Computed properties of Y3RuGa3Ge2 (P-62m)

The starting structure is a calculated one from the Alexandria database (agm002275139).

We optimised the atoms and lattice with plane-wave r2SCAN in our DFT code, keeping the symmetry. For comparison we relaxed it with the hybrid HSE06 (our DFT code), PBEsol (our DFT code) and the machine-learned potential PET-MAD-S 1.6.

Computing times, on virtual CPUs of a shared AMD EPYC server
Method | k-points | One run
r2SCAN (our DFT code) | 5×5×8 | 67 s on 1 CPU
r2SCAN (GPAW) | 5×5×8 | not given
PBEsol (our DFT code) | 5×5×8 | 40 s on 1 CPU
v2-sregTM (VASP) | 5×5×8 | not given
r2SCAN+SOC (our DFT code) | 5×5×8 | 2.9 min on 1 CPU
HSE06 (our DFT code) | 5×5×8 | 3.3 min on 6 CPUs
PET-MAD-S 1.6 | n/a | under 1 s on 1 CPU
PBEsol+DMFT (w2dynamics) | 8×6×6 | not given
One run is the wall time to compute the 9-atom cell from scratch, at fixed geometry with those k-points, plus any analysis of its bands, orbitals and charges, which differs between methods. DMFT's k-points and times are for primitive cells, which can have fewer atoms, and one run covers its bands and all the iterations of its loop.

HSE06 tends to make a metal's bands too wide and its moments too large, so a GGA is often nearer to measurement. The density of states is a broadened average over interpolated bands, and can be 20% or more from the value at the Fermi level itself.

The crystal is hexagonal (P-62m). Its primitive cell in extended XYZ format, in Å:
9
Lattice="6.9736 0 0 -3.4868 6.0393 0 0 0 4.2115" pbc="T T T"
Ga -0.793 1.374 2.106
Ga 1.586 0 2.106
Ga 2.694 4.665 2.106
Ge 3.487 2.013 2.106
Ge 0 4.026 2.106
Y -2.047 3.545 0
Y 4.094 0 0
Y 1.44 2.494 0
Ru 0 0 0

Property | Method and value
Formation energy (eV/atom) | r2SCAN gives −0.828, HSE06 gives −0.874, PBEsol gives −0.790, PET-MAD-S 1.6 gives −0.836
Volume per atom (Å³) | r2SCAN gives 19.71, HSE06 gives 19.68, PBEsol gives 19.15, PET-MAD-S 1.6 gives 19.68
Bulk modulus (GPa) | PBEsol gives 96, PET-MAD-S 1.6 gives 82
Density of states at E_F (states/eV per atom) | r2SCAN gives 0.29, HSE06 gives 0.20, PBEsol gives 0.37
Shear modulus (GPa) | PBEsol gives 62, PET-MAD-S 1.6 gives 55
Debye temperature from elasticity (K) | PBEsol gives 367, PET-MAD-S 1.6 gives 348
Highest phonon at Γ (cm⁻¹) | PBEsol gives 223, PET-MAD-S 1.6 gives 216

It has no band gap in r2SCAN. It has none in HSE06 either. Dynamical mean-field theory (PBEsol+DMFT in w2dynamics; U = 4.7 eV and J = 0.62 eV on Ru d) describes the paramagnet at 600 K. Such results depend on U and J. The paramagnet is a Fermi liquid. It has a mass enhancement of 1.0 and no large unscreened d moment.

At 0 K, PBEsol finds no imaginary vibration at the zone centre.